Relaxed structures: In2AsSb

One point defect at a time was put into In2AsSb: As vacancy (site 2 of 2); Sb vacancy (site 1 of 2); Sb vacancy (site 2 of 2). The perfect cell has 32 atoms. Its lattice was held, and the atoms relaxed.

A neutral As vacancy (site 2 of 2) in In2AsSb (P1), 32-atom cell, spin-polarized, relaxed in r2SCAN:
31
Lattice="-7.4208 -6.7186 0.0062 6.0655 -2.2398 7.6341 -1.357 8.9596 7.6415" pbc="T T T"
Sb -6.73 -4.386 1.42
In -3.894 -4.514 1.904
Sb -3.414 -2.026 3.172
Sb -3.461 -6.757 3.62
In -0.649 2.199 3.918
In -0.704 -2.208 3.965
As -0.022 -4.442 5.299
As -0.034 -0.003 5.331
As -0.019 4.445 5.257
In -4.809 -2.194 5.717
In -4.72 2.175 5.701
In 2.519 -0.064 6.184
As -4.134 -0.012 7.149
As -4.103 4.398 7.121
As -4.153 -4.379 7.174
In -1.524 -4.408 7.487
In -1.472 4.433 7.491
In -1.508 -0.023 7.551
In -8.294 2.23 7.623
In 2.265 -2.233 8.549
Sb -0.616 -2.242 9.018
Sb -0.71 2.231 9.065
Sb -0.699 6.626 9.098
In -5.297 -0.017 9.553
In 2.093 2.279 9.575
Sb 2.688 -0.209 10.791
Sb 2.649 4.509 11.257
In -1.951 -2.279 11.542
In -2.007 2.29 11.581
As -1.291 -0.001 12.832
In 1.194 4.599 13.829

A neutral As vacancy (site 2 of 2) in In2AsSb (P1), 32-atom cell, spin-polarized, relaxed in PBEsol:
31
Lattice="-7.3841 -6.6873 0.0088 6.0341 -2.2309 7.593 -1.3534 8.9184 7.6015" pbc="T T T"
Sb -6.703 -4.358 1.423
In -3.878 -4.48 1.897
Sb -3.417 -1.977 3.141
Sb -3.447 -6.72 3.604
In -0.721 -2.203 3.949
In -0.664 2.183 3.899
As -0.028 4.421 5.228
As -0.014 -4.423 5.272
As -0.028 -0.01 5.305
In -4.792 -2.183 5.685
In -4.709 2.161 5.684
In 2.518 -0.06 6.152
As -4.126 -4.354 7.145
As -4.11 -0.018 7.119
As -4.089 4.384 7.082
In -1.506 -4.375 7.456
In -1.492 -0.038 7.52
In -1.47 4.413 7.456
In -8.315 2.223 7.589
In 2.303 -2.219 8.444
Sb -0.563 -2.233 8.986
Sb -0.702 2.216 9.018
Sb -0.709 6.592 9.06
In -5.281 -0.013 9.504
In 2.088 2.248 9.535
Sb 2.649 -0.251 10.732
Sb 2.634 4.484 11.194
In -1.939 -2.267 11.479
In -2 2.276 11.519
As -1.301 -0.002 12.772
In 1.199 4.587 13.75

A neutral Sb vacancy (site 1 of 2) in In2AsSb (P1), 32-atom cell, spin-polarized, relaxed in r2SCAN:
31
Lattice="-7.4208 -6.7186 0.0062 6.0655 -2.2398 7.6341 -1.357 8.9596 7.6415" pbc="T T T"
Sb -6.77 -4.807 1.336
In -3.969 -4.554 1.757
Sb -3.375 -2.256 3.304
In -0.559 2.268 3.895
In -0.798 -2.231 4.383
As -0.014 -4.558 5.319
As 0.036 4.522 5.285
As 0.039 0.067 5.36
In -4.772 -2.212 5.812
In 2.689 -0.02 5.826
In -4.757 2.255 5.815
As -4.078 -4.477 7.119
As 3.403 -2.285 7.097
As -4.1 0.02 7.142
As -4.005 4.512 7.11
In -1.37 5.149 7.544
In -1.388 8.313 7.528
In -1.458 -4.637 7.591
In -1.469 0.163 7.606
Sb -0.684 -2.238 8.969
Sb -0.72 2.575 8.976
In 2.118 -2.201 9.396
In -5.588 -0.054 9.395
In 2.067 2.292 9.453
Sb 2.724 0.026 10.994
Sb -4.747 2.163 10.984
Sb 2.729 4.517 11.027
In -1.871 -2.213 11.521
In -1.964 2.188 11.515
As -1.309 -0.014 12.941
In 1.247 4.467 13.459

A neutral Sb vacancy (site 1 of 2) in In2AsSb (P1), 32-atom cell, spin-polarized, relaxed in PBEsol:
31
Lattice="-7.3841 -6.6873 0.0088 6.0341 -2.2309 7.593 -1.3534 8.9184 7.6015" pbc="T T T"
Sb -6.727 -4.741 1.348
In -3.923 -4.548 1.731
Sb -3.363 -2.263 3.278
In -0.559 2.264 3.899
In -0.791 -2.231 4.345
As -0.023 -4.564 5.28
As 0.032 0.062 5.337
As 0.024 4.519 5.28
In -4.75 -2.197 5.765
In 2.677 -0.023 5.779
In -4.703 2.271 5.808
As 3.375 -2.289 7.044
As -4.071 -4.458 7.071
As -4.1 0.018 7.107
As -3.885 4.507 7.096
In -1.463 -4.596 7.539
In -1.38 8.365 7.511
In -1.473 0.156 7.571
In -1.233 5.186 7.613
Sb -0.688 -2.225 8.936
Sb -0.716 2.553 8.93
In 2.107 -2.203 9.342
In -5.688 -0.125 9.273
In 2.063 2.266 9.406
Sb 2.71 0.012 10.94
Sb -4.79 2.081 10.872
Sb 2.694 4.505 10.956
In -2.003 2.159 11.433
In -1.872 -2.185 11.481
As -1.292 0.007 12.889
In 1.241 4.41 13.39

A neutral Sb vacancy (site 2 of 2) in In2AsSb (P1), 32-atom cell, relaxed in r2SCAN:
31
Lattice="-7.4208 -6.7186 0.0062 6.0655 -2.2398 7.6341 -1.357 8.9596 7.6415" pbc="T T T"
Sb -6.766 -4.475 1.412
In -3.97 -4.632 1.843
Sb -3.352 -2.243 3.305
In -0.582 -2.191 3.893
In -0.639 2.277 3.937
As -0.04 -4.478 5.228
As 0.005 0.03 5.262
As -0.022 4.496 5.307
In -4.77 -2.202 5.755
In 2.629 0.014 5.757
In -4.824 2.197 5.773
As -4.095 -4.448 7.077
As 3.376 -2.195 7.141
As -4.07 -0.014 7.135
As -4.094 4.44 7.109
In -1.474 -4.49 7.49
In -1.427 0.027 7.498
In -1.464 4.497 7.573
Sb -0.718 -2.236 9.008
Sb -0.613 2.261 9.046
Sb -0.549 6.674 9.08
In 2.095 -2.089 9.5
In -5.166 -0.698 9.542
In 2.186 2.873 9.458
Sb 2.674 0.315 10.948
Sb -4.731 1.923 10.943
In -1.975 2.203 11.527
In -1.98 -2.254 11.555
As -1.392 -0.017 12.916
In 1.016 4.497 13.888
In 4.687 6.672 15.205

A neutral Sb vacancy (site 2 of 2) in In2AsSb (P1), 32-atom cell, relaxed in PBEsol:
31
Lattice="-7.3841 -6.6873 0.0088 6.0341 -2.2309 7.593 -1.3534 8.9184 7.6015" pbc="T T T"
Sb -6.741 -4.449 1.403
In -3.96 -4.613 1.831
Sb -3.341 -2.237 3.287
In -0.581 -2.175 3.86
In -0.645 2.27 3.913
As -0.054 -4.455 5.185
As 0.003 0.033 5.227
As -0.035 4.483 5.277
In -4.753 -2.183 5.729
In 2.615 0.012 5.727
In -4.81 2.181 5.749
As -4.091 -4.425 7.044
As 3.361 -2.185 7.106
As -4.062 -0.012 7.122
As -4.076 4.414 7.073
In -1.478 -4.474 7.436
In -1.428 0.037 7.449
In -1.457 4.488 7.546
Sb -0.714 -2.226 8.937
Sb -0.599 2.25 8.998
Sb -0.503 6.645 9.045
In 2.184 2.854 9.427
In 2.081 -2.087 9.45
In -5.098 -0.73 9.54
Sb 2.647 0.31 10.892
Sb -4.727 1.905 10.878
In -1.925 -2.235 11.48
In -1.982 2.198 11.453
As -1.4 -0.008 12.846
In 0.988 4.474 13.83
In 4.663 6.63 15.133
